Computed properties of MnRhNiSi (F-43m)

This crystal was derived from MnRhNiSn (F-43m; itself made from Ni2MnSn by substitution) by replacing Sn by Si.

Structure relaxed by PBEsol in the program Quantum ESPRESSO. Relaxed separately: the machine-learned potential PET-OMat-S and r2SCAN (VASP).

Computing times, on virtual CPUs of a shared server
Method | k-points | One run
PBEsol (Quantum ESPRESSO) | 10×10×10 | 85 s on 4 CPUs
r2SCAN (VASP) | 10×10×10 | not given
PET-OMat-S | n/a | under 1 s on 1 CPU
One run is the wall time to compute the 4-atom cell from scratch, at fixed geometry with those k-points, plus any analysis of its bands, orbitals and charges, which differs between methods.

A machine-learned potential finds that this structure, once disturbed, distorts and gains at least 34 meV per atom. The density of states is a broadened average over interpolated bands, and can be 20% or more from the value at the Fermi level itself. The formation energy's elemental references include antiferromagnetic fcc Mn. The Fermi velocity is from interpolated bands, which at times puts it 10 to 20% too low. The spins were started parallel, and another order may lie lower.

data_MnRhNiSi
_symmetry_space_group_name_H-M 'F-43m'
_symmetry_Int_Tables_number 216
_cell_length_a 5.791
_cell_length_b 5.791
_cell_length_c 5.791
_cell_angle_alpha 90
_cell_angle_beta 90
_cell_angle_gamma 90
loop_
_atom_site_label
_atom_site_fract_x
_atom_site_fract_y
_atom_site_fract_z
Mn1 0 0 0
Ni1 0.25 0.25 0.75
Rh1 0.25 0.25 0.25
Si1 0 0 0.5

Property | Method and value
Formation energy (eV/atom) | PBEsol gives −0.435, PET-OMat-S gives −0.432
Spin moment per atom (μB) | PBEsol gives 1.02, r2SCAN gives 1.21
Volume per atom (Å³) | PBEsol gives 12.14, PET-OMat-S gives 12.54, r2SCAN gives 12.44
Density of states at E_F (states/eV per atom) | PBEsol gives 0.76, r2SCAN gives 0.69
Highest phonon at Γ (cm⁻¹) | PET-OMat-S gives 253
Mean Fermi velocity (10⁵ m/s) | PBEsol gives 3.6, r2SCAN gives 4.0

It has no band gap in PBEsol, and the states at the Fermi level are mainly Ni d and Rh d. All-electron PBE in the program Elk has no result, as it failed a test of convergence.

At 0 K, local-orbital RPBE in the program SIESTA finds no imaginary vibration at the zone centre, though PET-OMat-S finds it unstable against strain.